Relaxed structures from a DFT study of Zn on Ta's site in SrBi2Ta2O9 (Cmc21)

They can include metastable forms and reference structures, such as a clean host or a free molecule. Learned potentials proposed many of the starting structures, and made any amorphous part.

A periodic cell (Bi36O162Sr18Ta35Zn, atomic moments summing to 0.9 μB), relaxed in r2SCAN:
252
Lattice="12.5713 8.3291 0 12.5713 -8.3291 0 0 0 -16.6749" pbc="T T T"
Bi 5.097 1.507 -16.494
Bi 7.554 -1.221 -16.274
Bi 17.581 -1.177 -16.31
Bi 20.146 1.579 -16.273
Bi 7.535 4.337 -16.292
Bi 17.618 4.34 -16.296
O 10.443 -2.69 -15.533
O 14.716 -2.666 -15.539
O 2.13 0.009 -15.454
O 22.914 0.078 -15.54
O 14.704 2.824 -15.488
O 10.47 2.855 -15.52
O 10.852 -5.497 -15.389
O 14.319 -5.439 -15.44
O 14.25 0.05 -15.397
O 10.895 0.054 -15.396
O 10.878 5.606 -15.39
O 14.27 5.56 -15.422
O 6.332 -2.7 -15.105
O 18.822 -2.715 -15.06
O 6.252 0.111 -15.126
O 18.896 0.06 -15.093
O 6.201 2.841 -15.117
O 18.833 2.858 -15.1
O 8.628 -0.993 -14.153
O 12.412 -7.248 -14.06
Zn 14.374 -6.844 -14.123
O 12.57 -1.66 -14.074
O 16.525 -1 -14.117
O 21.144 1.799 -14.13
O 12.58 3.923 -14.069
O 8.626 4.534 -14.12
O 16.535 4.532 -14.104
Sr 12.594 -4.187 -13.979
Ta 10.479 -1.386 -14.015
Ta 14.675 -1.383 -14.014
Sr 12.575 1.399 -13.99
Ta 23.026 1.377 -13.997
Ta 10.476 4.17 -14.017
Ta 14.683 4.175 -14.023
Sr 12.582 6.937 -14.031
Bi 7.574 -4.384 -13.515
Bi 17.667 -4.223 -13.526
Bi 5.052 -1.602 -13.475
Bi 20.121 -1.529 -13.539
Bi 7.531 1.215 -13.533
Bi 17.612 1.201 -13.51
O 3.587 0.523 -12.909
O 10.418 -2.86 -12.744
O 14.706 -2.818 -12.709
O 22.909 -0.109 -12.737
O 2.34 0.029 -12.666
O 10.471 2.697 -12.74
O 14.678 2.735 -12.701
O 10.816 -5.616 -12.61
O 14.289 -5.555 -12.598
O 10.871 -0.063 -12.62
O 14.27 -0.032 -12.635
O 10.891 5.499 -12.616
O 14.293 5.548 -12.645
O 6.234 2.641 -12.382
O 6.331 -2.896 -12.285
O 18.866 -2.873 -12.349
O 6.315 -0.127 -12.334
O 18.885 -0.109 -12.324
O 18.846 2.669 -12.312
O 12.667 7.265 -11.424
O 8.614 -4.571 -11.297
Ta 14.703 -4.245 -11.283
O 12.535 -3.927 -11.296
O 3.937 -1.821 -11.33
O 21.211 -1.803 -11.266
O 8.62 1.016 -11.337
O 16.524 0.993 -11.33
O 12.573 1.609 -11.298
Sr 12.591 -6.905 -11.236
O 16.563 -4.516 -11.235
Ta 10.475 -4.175 -11.227
Sr 12.591 -1.418 -11.208
Ta 10.47 1.362 -11.234
Ta 14.671 1.365 -11.23
Sr 12.57 4.1 -11.241
Ta 10.469 6.915 -11.24
Ta 14.65 6.826 -11.125
Bi 7.554 -1.227 -10.738
Bi 17.588 -1.213 -10.711
Bi 5.034 1.582 -10.713
Bi 20.135 1.56 -10.732
Bi 7.594 4.343 -10.683
Bi 17.626 4.307 -10.743
O 10.433 -2.691 -9.957
O 2.15 0.05 -9.953
O 23.093 0.062 -9.965
O 10.469 2.861 -9.977
O 14.626 -2.705 -9.947
O 14.686 2.845 -9.944
O 10.975 5.611 -9.855
O 10.877 -5.504 -9.832
O 14.274 -5.511 -9.828
O 10.858 0.049 -9.836
O 14.275 0.051 -9.839
O 14.214 5.564 -9.803
O 6.308 -2.699 -9.536
O 18.86 -2.682 -9.549
O 6.276 0.076 -9.54
O 18.87 0.09 -9.536
O 18.853 2.85 -9.532
O 6.338 2.866 -9.525
O 16.528 -1.025 -8.572
O 21.207 1.742 -8.558
O 16.511 4.549 -8.552
O 8.664 4.578 -8.623
O 12.593 -7.188 -8.52
Ta 10.488 -6.933 -8.455
O 12.559 -1.617 -8.497
Ta 14.673 -1.411 -8.477
O 8.613 -1.008 -8.516
O 3.959 1.772 -8.55
O 12.578 3.875 -8.492
Ta 10.518 4.166 -8.456
Ta 14.673 -6.925 -8.448
Sr 12.591 -4.15 -8.449
Ta 10.464 -1.385 -8.445
Sr 12.575 1.353 -8.42
Ta 14.682 4.119 -8.403
Sr 12.56 6.964 -8.373
Bi 7.55 -4.346 -7.957
Bi 17.61 -4.34 -7.959
Bi 5.039 -1.574 -7.969
Bi 20.124 -1.551 -7.956
Bi 7.553 1.194 -7.952
Bi 17.607 1.206 -7.952
O 10.455 -2.871 -7.184
O 14.691 -2.864 -7.173
O 2.12 -0.089 -7.178
O 23.044 -0.093 -7.188
O 10.43 2.695 -7.192
O 14.725 2.673 -7.157
O 10.885 -5.621 -7.059
O 14.281 -5.616 -7.053
O 10.859 -0.057 -7.052
O 14.286 -0.064 -7.059
O 10.878 5.489 -7.06
O 14.266 5.482 -7.056
O 6.306 -2.881 -6.768
O 18.866 -2.883 -6.778
O 6.27 -0.104 -6.759
O 18.874 -0.1 -6.763
O 6.301 2.672 -6.763
O 18.849 2.675 -6.766
O 8.629 -4.567 -5.772
O 16.529 -4.552 -5.763
O 3.954 -1.788 -5.767
O 21.201 -1.777 -5.774
O 8.618 1.002 -5.753
O 12.57 1.63 -5.758
Ta 10.479 -4.187 -5.671
Ta 14.678 -4.181 -5.668
O 12.574 -3.929 -5.743
Sr 12.57 -1.404 -5.661
O 16.531 0.983 -5.737
Ta 10.47 1.372 -5.67
Ta 10.477 6.927 -5.663
Ta 14.68 6.921 -5.666
O 12.575 7.181 -5.739
Sr 12.578 -6.955 -5.64
Ta 14.678 1.342 -5.649
Sr 12.575 4.145 -5.624
Bi 7.543 -1.231 -5.19
Bi 17.606 -1.213 -5.174
Bi 5.042 1.562 -5.186
Bi 20.125 1.562 -5.174
Bi 7.556 4.332 -5.182
Bi 17.602 4.326 -5.182
O 10.441 -2.696 -4.413
O 14.684 -2.703 -4.402
O 2.124 0.065 -4.39
O 23.02 0.085 -4.412
O 14.684 2.834 -4.385
O 10.461 2.862 -4.409
O 10.88 -5.5 -4.273
O 14.271 -5.512 -4.284
O 14.245 0.038 -4.278
O 10.87 0.059 -4.277
O 10.879 5.607 -4.274
O 14.269 5.593 -4.285
O 6.298 -2.692 -3.999
O 18.863 -2.684 -3.992
O 6.284 0.085 -3.99
O 18.878 0.089 -3.982
O 6.319 2.855 -3.992
O 18.844 2.859 -3.985
O 12.566 -7.202 -2.966
O 12.554 -1.633 -2.975
O 8.62 -0.985 -2.981
O 16.521 -1.015 -2.999
O 3.951 1.772 -2.961
O 21.201 1.782 -2.995
O 12.577 3.909 -2.959
O 8.624 4.539 -2.989
O 16.528 4.571 -2.991
Ta 10.478 -6.935 -2.885
Ta 14.672 -6.927 -2.884
Sr 12.575 -4.155 -2.864
Ta 10.477 -1.385 -2.892
Ta 14.672 -1.385 -2.889
Sr 12.572 1.395 -2.869
Ta 10.475 4.173 -2.886
Ta 14.67 4.189 -2.87
Sr 12.586 6.943 -2.85
Bi 7.572 1.186 -2.464
Bi 7.554 -4.346 -2.394
Bi 17.59 -4.313 -2.427
Bi 5.002 -1.605 -2.406
Bi 20.122 -1.578 -2.393
Bi 17.621 1.215 -2.408
O 10.44 -2.871 -1.639
O 14.648 -2.84 -1.638
O 2.101 -0.064 -1.599
O 22.995 -0.108 -1.639
O 10.46 2.684 -1.628
O 14.716 2.703 -1.601
O 10.884 -5.627 -1.49
O 14.252 -5.593 -1.522
O 10.877 -0.064 -1.496
O 14.267 -0.049 -1.508
O 10.878 5.487 -1.499
O 14.265 5.501 -1.511
O 6.31 -2.852 -1.216
O 18.848 -2.891 -1.209
O 18.871 -0.106 -1.213
O 6.242 -0.032 -1.199
O 6.299 2.664 -1.242
O 18.84 2.693 -1.207
O 16.54 -4.522 -0.318
O 8.625 -4.563 -0.224
O 12.558 -3.915 -0.186
O 21.186 -1.852 -0.202
O 3.961 -1.764 -0.233
O 8.628 1.006 -0.207
O 16.522 0.956 -0.188
O 12.584 1.639 -0.191
O 12.545 7.195 -0.163
Sr 12.601 -6.941 -0.062
Ta 10.485 -4.186 -0.108
Ta 14.695 -4.185 -0.11
Ta 2.118 -1.352 -0.057
Sr 12.581 -1.409 -0.094
Ta 10.474 1.366 -0.115
Ta 14.669 1.365 -0.111
Sr 12.582 4.161 -0.1
Ta 10.463 6.928 -0.111

A periodic cell (Bi36O162Sr18Ta35Zn, charge +2, atomic moments summing to 0.9 μB), relaxed in r2SCAN:
252
Lattice="12.5713 8.3291 0 12.5713 -8.3291 0 0 0 -16.6749" pbc="T T T"
Bi 5.118 1.504 -16.495
Bi 7.571 -1.222 -16.304
Bi 17.569 -1.147 -16.32
Bi 20.159 1.578 -16.273
Bi 7.553 4.349 -16.29
Bi 17.629 4.318 -16.318
O 10.454 -2.7 -15.501
O 14.712 -2.697 -15.491
O 22.925 0.067 -15.509
O 10.492 2.842 -15.5
O 10.865 -5.512 -15.384
O 14.34 -5.484 -15.434
O 2.17 -0.053 -15.353
O 10.927 0.045 -15.391
O 14.261 0.027 -15.391
O 14.701 2.796 -15.439
O 14.286 5.526 -15.443
O 10.875 5.591 -15.396
O 6.273 0.106 -15.158
O 6.34 -2.708 -15.105
O 18.806 -2.728 -15.05
O 18.911 0.044 -15.078
O 6.203 2.851 -15.076
O 18.844 2.857 -15.1
Zn 14.356 -6.886 -14.109
O 8.647 -0.955 -14.148
O 16.538 -1.003 -14.11
O 21.147 1.802 -14.122
O 8.624 4.524 -14.127
O 16.554 4.514 -14.1
O 12.422 -7.274 -14.012
Sr 12.594 -4.19 -13.999
O 12.585 -1.67 -14.029
Ta 10.501 -1.378 -14.001
Ta 14.691 -1.386 -13.993
Sr 12.591 1.41 -13.983
Ta 23.026 1.38 -13.987
O 12.589 3.949 -14.034
Ta 10.469 4.168 -14.012
Ta 14.693 4.181 -14.014
Sr 12.559 6.907 -14.049
Bi 17.686 -4.202 -13.587
Bi 20.092 -1.514 -13.562
Bi 7.552 1.155 -13.559
Bi 7.563 -4.382 -13.529
Bi 5.036 -1.66 -13.542
Bi 17.601 1.201 -13.499
O 10.424 -2.841 -12.711
O 14.784 -2.83 -12.676
O 22.887 -0.079 -12.698
O 10.486 2.705 -12.724
O 14.679 2.777 -12.652
O 14.335 5.629 -12.696
O 10.819 -5.589 -12.605
O 14.257 -5.567 -12.606
O 10.89 -0.049 -12.615
O 14.287 -0.021 -12.629
O 2.708 0.268 -12.565
O 10.856 5.513 -12.611
O 3.867 0.895 -12.468
O 18.883 -2.903 -12.355
O 6.326 -0.193 -12.415
O 6.31 -2.906 -12.301
O 18.888 -0.105 -12.314
O 6.153 2.546 -12.345
O 18.845 2.669 -12.313
O 12.684 7.28 -11.486
O 8.625 0.995 -11.367
O 8.609 -4.545 -11.261
Ta 14.63 -4.26 -11.272
O 12.577 -3.913 -11.291
O 3.936 -1.814 -11.318
O 16.533 0.995 -11.329
O 12.584 1.612 -11.275
Sr 12.573 4.106 -11.262
Sr 12.545 -6.913 -11.23
Ta 10.45 -4.171 -11.219
O 21.221 -1.77 -11.184
Sr 12.59 -1.398 -11.197
Ta 10.463 1.367 -11.227
Ta 14.675 1.373 -11.217
Ta 10.489 6.925 -11.232
O 16.529 -4.72 -11.128
Ta 14.652 6.828 -11.119
Bi 7.503 -1.213 -10.791
Bi 17.579 -1.185 -10.678
Bi 20.105 1.575 -10.743
Bi 17.607 4.339 -10.731
Bi 7.682 4.459 -10.655
Bi 5.105 1.793 -10.609
O 10.461 2.872 -9.973
O 10.468 -2.697 -9.935
O 14.668 -2.727 -9.925
O 2.071 0.027 -9.937
O 23.165 0.067 -9.938
O 14.705 2.832 -9.903
O 11.012 5.62 -9.861
O 10.89 -5.506 -9.823
O 14.206 -5.523 -9.824
O 14.293 0.045 -9.838
O 10.858 0.055 -9.83
O 14.216 5.558 -9.836
O 6.206 0.185 -9.677
O 6.287 -2.652 -9.538
O 18.893 -2.62 -9.524
O 18.857 0.136 -9.526
O 18.85 2.881 -9.522
O 6.39 2.985 -9.469
O 3.967 1.721 -8.786
O 16.538 -1.017 -8.565
O 8.701 4.646 -8.615
Ta 14.612 -6.934 -8.457
O 12.58 -1.602 -8.491
Ta 14.675 -1.408 -8.467
O 8.599 -0.986 -8.523
O 21.195 1.726 -8.533
O 12.593 3.88 -8.488
O 16.509 4.585 -8.53
O 12.634 -7.178 -8.441
Ta 10.456 -6.921 -8.443
Sr 12.582 -4.128 -8.425
Ta 10.443 -1.367 -8.445
Sr 12.587 1.349 -8.423
Ta 14.684 4.122 -8.389
Ta 10.548 4.177 -8.449
Sr 12.567 6.97 -8.373
Bi 7.533 -4.306 -7.956
Bi 17.65 -4.222 -7.875
Bi 4.981 -1.58 -7.932
Bi 20.155 -1.484 -7.936
Bi 7.596 1.223 -7.855
Bi 17.611 1.237 -7.937
O 10.465 -2.851 -7.171
O 2.195 -0.062 -7.159
O 23.052 -0.081 -7.176
O 10.433 2.71 -7.193
O 10.883 -5.612 -7.058
O 14.409 -5.604 -7.061
O 14.706 -2.838 -7.141
O 10.864 -0.049 -7.053
O 14.31 -0.038 -7.053
O 14.739 2.709 -7.114
O 14.262 5.512 -7.067
O 10.905 5.503 -7.05
O 6.291 -2.872 -6.762
O 18.906 -2.835 -6.758
O 6.268 -0.099 -6.779
O 18.853 2.701 -6.754
O 18.881 -0.066 -6.745
O 6.304 2.695 -6.739
O 8.633 -4.543 -5.763
O 12.6 -3.954 -5.758
O 3.96 -1.801 -5.784
O 8.626 1.037 -5.802
O 12.563 1.637 -5.758
O 16.574 -4.475 -5.715
Ta 10.481 -4.176 -5.668
O 21.219 -1.757 -5.749
Ta 2.109 -1.398 -5.654
Sr 12.58 -1.409 -5.663
O 16.546 1.004 -5.689
Ta 10.506 1.381 -5.664
Ta 10.496 6.935 -5.651
O 12.606 7.211 -5.742
Sr 12.594 -6.925 -5.63
Ta 14.704 -4.163 -5.649
Ta 14.695 1.34 -5.63
Sr 12.596 4.15 -5.616
Bi 7.534 -1.249 -5.186
Bi 20.133 1.578 -5.17
Bi 17.6 4.319 -5.171
Bi 17.609 -1.193 -5.146
Bi 5.051 1.589 -5.14
Bi 7.601 4.357 -5.124
O 10.475 -2.695 -4.4
O 14.672 -2.706 -4.368
O 23.051 0.091 -4.396
O 10.468 2.87 -4.402
O 10.886 -5.492 -4.271
O 14.306 -5.516 -4.284
O 2.148 0.05 -4.349
O 14.242 0.034 -4.274
O 10.86 0.068 -4.273
O 14.672 2.822 -4.348
O 10.91 5.615 -4.269
O 14.284 5.587 -4.287
O 6.3 -2.688 -3.998
O 18.877 -2.664 -3.968
O 6.301 0.103 -4.002
O 18.892 0.104 -3.96
O 6.348 2.868 -3.954
O 18.852 2.863 -3.965
O 12.585 -7.181 -2.951
O 12.56 -1.621 -2.953
O 8.625 -0.992 -2.979
O 16.525 -1.008 -2.994
O 21.21 1.788 -2.982
O 8.645 4.557 -2.993
O 16.539 4.574 -2.971
Ta 10.489 -6.923 -2.88
Ta 14.688 -6.919 -2.868
Sr 12.59 -4.15 -2.858
Ta 10.485 -1.385 -2.882
Ta 14.674 -1.38 -2.868
Sr 12.584 1.396 -2.854
O 3.973 1.773 -2.945
O 12.584 3.915 -2.935
Ta 10.5 4.178 -2.874
Ta 14.68 4.193 -2.853
Sr 12.602 6.959 -2.84
Bi 7.584 1.184 -2.459
Bi 7.576 -4.34 -2.386
Bi 17.612 -4.3 -2.403
Bi 4.994 -1.61 -2.392
Bi 20.132 -1.546 -2.381
Bi 17.628 1.238 -2.409
O 10.447 -2.861 -1.615
O 14.658 -2.819 -1.594
O 23.014 -0.089 -1.616
O 10.465 2.696 -1.61
O 14.733 2.73 -1.558
O 10.894 -5.614 -1.486
O 14.273 -5.568 -1.52
O 10.884 -0.056 -1.491
O 2.107 -0.023 -1.539
O 14.281 -0.032 -1.502
O 10.885 5.504 -1.494
O 14.273 5.528 -1.514
O 6.318 -2.851 -1.208
O 18.866 -2.873 -1.197
O 18.874 -0.085 -1.202
O 6.256 -0.036 -1.206
O 6.324 2.672 -1.214
O 18.851 2.706 -1.195
O 16.56 -4.509 -0.279
O 8.633 -4.569 -0.205
O 12.565 -3.924 -0.157
O 3.974 -1.761 -0.234
O 21.189 -1.843 -0.173
O 8.643 0.992 -0.185
O 16.534 0.957 -0.158
O 12.6 1.637 -0.181
Sr 12.604 -6.935 -0.072
Ta 10.495 -4.184 -0.095
Ta 14.711 -4.197 -0.086
Sr 12.598 -1.415 -0.087
Ta 10.487 1.359 -0.104
Ta 14.673 1.365 -0.092
Sr 12.587 4.159 -0.094
Ta 10.47 6.931 -0.103
O 12.56 7.201 -0.129
Ta 2.131 -1.354 -0.035

A periodic cell (Bi16O72Sr8Ta15Zn, charge -1), relaxed in r2SCAN:
112
Lattice="0 0 -11.1166 0 11.1055 -5.5583 12.5713 -2.7764 0" pbc="T T T"
O 10.334 8.444 -15.559
O 1.714 8.373 -15.398
O 6.322 8.454 -15.111
O 12.537 3.936 -14.08
O 8.629 4.588 -14.122
O 3.965 7.304 -14.093
Ta 10.5 4.192 -13.994
Ta 2.116 6.935 -13.996
Sr 0.064 9.758 -13.964
Bi 5.023 9.57 -13.57
Bi 5.047 4.016 -13.523
Bi 7.585 6.78 -13.47
O 10.436 2.677 -12.776
O 10.325 8.202 -12.759
O 2.071 5.492 -12.718
O 1.678 2.723 -12.601
O 10.867 5.494 -12.595
O 1.681 8.268 -12.603
O 6.376 2.728 -12.375
O 6.28 5.48 -12.304
O 6.323 8.261 -12.319
O 3.976 3.798 -11.421
O 8.625 1.014 -11.345
O 12.555 1.647 -11.275
O 8.606 6.482 -11.277
O 3.964 9.313 -11.31
Ta 2.115 9.743 -11.269
Ta 10.49 1.396 -11.205
Ta 2.129 4.107 -11.199
Sr 0.013 6.942 -11.194
Ta 10.471 6.941 -11.204
O 12.505 7.18 -11.233
Sr 0.053 1.433 -11.115
Bi 5.058 1.482 -10.922
Bi 5.029 7.187 -10.782
Bi 7.615 -1.173 -10.698
Bi 7.51 4.346 -10.735
O 2.236 0.059 -9.98
O 10.415 2.904 -9.989
O 2.176 5.646 -9.958
O 10.406 8.436 -9.973
O 10.828 0.095 -9.808
O 1.758 2.882 -9.825
O 10.848 5.614 -9.803
O 1.661 8.375 -9.825
O 6.273 0.132 -9.583
O 6.329 8.43 -9.563
O 6.158 2.846 -9.547
O 6.235 5.622 -9.492
O 3.481 0.523 -9.289
O 8.582 -0.945 -8.573
O 12.419 -1.651 -8.541
O 12.569 3.871 -8.536
O 8.621 4.546 -8.489
Ta 2.099 6.95 -8.5
O 3.949 7.366 -8.529
Sr 0.008 9.755 -8.463
Ta 10.469 -1.384 -8.417
Sr 0.039 4.127 -8.39
Ta 10.482 4.185 -8.43
Zn 1.924 1.474 -8.333
Bi 7.544 1.25 -7.984
Bi 5.097 4.149 -7.98
Bi 7.593 6.788 -7.973
Bi 5.074 9.532 -7.99
O 10.45 2.662 -7.21
O 10.491 8.213 -7.218
O 1.982 -0.089 -7.066
O 2.121 5.55 -7.123
O 1.645 8.291 -7.076
O 10.834 -0.088 -7.01
O 1.718 2.829 -6.982
O 10.941 5.491 -7.038
O 6.255 -0.057 -6.806
O 6.237 2.691 -6.818
O 6.301 5.483 -6.777
O 6.329 8.229 -6.788
O 8.601 1.023 -5.776
O 8.649 6.537 -5.82
O 3.962 9.325 -5.791
Sr 0.075 1.399 -5.665
Ta 10.476 1.394 -5.656
O 12.523 1.643 -5.693
O 4.009 3.874 -5.657
Ta 2.151 4.145 -5.681
Ta 10.494 6.954 -5.657
Ta 2.107 9.628 -5.733
Sr 0.022 6.9 -5.63
O 0.04 10.041 -5.63
Bi 7.554 -1.159 -5.223
Bi 5.041 1.621 -5.166
Bi 5.074 7.128 -5.176
Bi 7.614 4.365 -5.134
O 10.393 2.904 -4.429
O 2.054 5.643 -4.359
O 2.131 0.047 -4.328
O 10.883 5.64 -4.271
O 10.843 0.082 -4.247
O 1.729 2.844 -4.245
O 6.283 0.114 -4.011
O 6.344 2.879 -4
O 6.33 5.687 -3.991
O 12.568 -1.613 -2.995
O 8.626 -0.998 -2.964
Ta 10.487 -1.358 -2.877
Ta 2.109 1.406 -2.887
O 3.966 1.792 -2.942
Sr 0.032 4.18 -2.862
Bi 7.604 1.211 -2.423
O 2.098 -0.063 -1.596
O 10.887 -0.074 -1.465
O 6.297 -0.064 -1.23

A periodic cell (Bi16O72Sr8Ta15Zn, charge +1), relaxed in r2SCAN:
112
Lattice="0 0 -11.1166 0 11.1055 -5.5583 12.5713 -2.7764 0" pbc="T T T"
O 10.337 8.421 -15.543
O 1.741 8.437 -15.366
O 6.304 8.463 -15.079
O 8.634 4.568 -14.103
O 0.011 6.703 -14.053
O 3.97 7.345 -14.092
Ta 10.494 4.186 -13.988
Ta 2.119 6.9 -13.977
Sr 0.03 9.712 -13.967
Bi 5.023 4.047 -13.557
Bi 7.554 6.782 -13.475
Bi 4.98 9.546 -13.489
O 10.494 2.694 -12.737
O 2.217 5.417 -12.746
O 10.285 8.22 -12.74
O 1.655 2.669 -12.583
O 10.867 5.508 -12.602
O 1.686 8.228 -12.583
O 6.362 2.728 -12.364
O 6.262 5.48 -12.285
O 6.297 8.253 -12.298
O 3.974 3.471 -11.394
O 8.605 1.032 -11.331
O 0.066 4.4 -11.258
O 12.532 7.231 -11.309
O 3.968 9.292 -11.31
Ta 2.112 9.752 -11.312
Ta 10.44 1.385 -11.202
Ta 2.078 4.042 -11.178
O 8.607 6.489 -11.25
Sr 0.001 6.926 -11.21
Ta 10.484 6.949 -11.211
Sr 12.561 -1.355 -11.139
Bi 5.249 1.632 -10.915
Bi 7.603 4.449 -10.685
Bi 4.999 7.167 -10.748
Bi 7.562 -1.17 -10.641
O 2.318 0.238 -10.144
O 10.443 2.881 -9.968
O 2.273 5.627 -9.994
O 10.421 8.42 -9.946
O 10.838 0.078 -9.822
O 1.767 2.864 -9.765
O 10.893 5.611 -9.831
O 1.675 8.387 -9.837
O 3.629 0.572 -9.742
O 6.245 0.203 -9.567
O 6.207 2.9 -9.524
O 6.254 5.654 -9.464
O 6.302 8.427 -9.547
O 8.558 -0.947 -8.601
O 0.022 6.627 -8.574
O 12.403 -1.681 -8.517
O 8.653 4.587 -8.532
Ta 2.082 6.923 -8.54
O 3.936 7.4 -8.496
Sr 0.009 9.763 -8.484
Ta 10.447 -1.395 -8.423
Sr 0.019 4.111 -8.374
Ta 10.503 4.19 -8.436
Zn 1.837 1.422 -8.345
Bi 4.961 9.488 -7.973
Bi 7.555 1.263 -7.893
Bi 5.093 4.179 -7.908
Bi 7.563 6.861 -7.945
O 2.164 -0.178 -7.235
O 10.455 2.7 -7.18
O 2.12 5.51 -7.17
O 10.494 8.23 -7.188
O 10.971 5.507 -7.053
O 1.604 8.251 -7.075
O 10.802 -0.072 -7.029
O 1.746 2.775 -6.958
O 6.254 -0.067 -6.762
O 6.241 2.712 -6.781
O 6.311 8.291 -6.768
O 6.297 5.524 -6.745
O 8.59 1.047 -5.769
O 8.647 6.528 -5.794
O 3.93 9.25 -5.835
Ta 2.066 9.572 -5.775
Ta 10.475 1.392 -5.652
O 12.523 1.615 -5.708
O 4.019 3.887 -5.658
Ta 2.151 4.135 -5.692
Ta 10.485 6.937 -5.658
Sr 0.035 1.438 -5.639
Sr 0.012 6.876 -5.615
O 0.062 10.059 -5.616
Bi 7.524 -1.194 -5.199
Bi 5.017 1.62 -5.134
Bi 7.596 4.378 -5.124
Bi 5.031 7.153 -5.147
O 2.112 0.1 -4.421
O 10.429 2.878 -4.393
O 2.067 5.688 -4.405
O 10.822 0.067 -4.252
O 10.896 5.611 -4.279
O 1.731 2.877 -4.224
O 6.275 0.112 -3.984
O 6.33 2.883 -3.952
O 6.298 5.668 -3.951
O 12.563 -1.609 -2.988
O 3.956 1.805 -2.963
Ta 10.471 -1.359 -2.868
O 8.604 -0.987 -2.918
Ta 2.099 1.399 -2.898
Sr 0.017 4.164 -2.857
Bi 7.571 1.194 -2.473
O 2.137 -0.125 -1.67
O 10.881 -0.051 -1.469
O 6.129 0.082 -1.168
